Relaxed structures: CrPt12Zn3

In CrPt12Zn3, every Pt atom was replaced by Rh or Pd. Each began in the structure of CrPt12Zn3, and the atoms and the lattice relaxed within its symmetry.

CrPt12Zn3 (P4/mmm), spin-polarized, relaxed in PBEsol:
{"group": "P4/mmm", "cell": {"a": 3.869, "c": 15.474}, "sites": [["Cr", "1a", 0, 0, 0], ["Pt", "1c", 0.5, 0.5, 0], ["Pt", "1d", 0.5, 0.5, 0.5], ["Pt", "2h", 0.5, 0.5, 0.2484], ["Pt", "4i", 0, 0.5, 0.1219], ["Pt", "4i", 0, 0.5, 0.3746], ["Zn", "1b", 0, 0, 0.5], ["Zn", "2g", 0, 0, 0.251]]}

CrRh12Zn3 (P4/mmm), held on the lattice of CrPt12Zn3, spin-polarized, relaxed in PBEsol:
{"group": "P4/mmm", "cell": {"a": 3.869, "c": 15.474}, "sites": [["Cr", "1a", 0, 0, 0], ["Rh", "1c", 0.5, 0.5, 0], ["Rh", "1d", 0.5, 0.5, 0.5], ["Rh", "2h", 0.5, 0.5, 0.2478], ["Rh", "4i", 0, 0.5, 0.1194], ["Rh", "4i", 0, 0.5, 0.3742], ["Zn", "1b", 0, 0, 0.5], ["Zn", "2g", 0, 0, 0.2488]]}
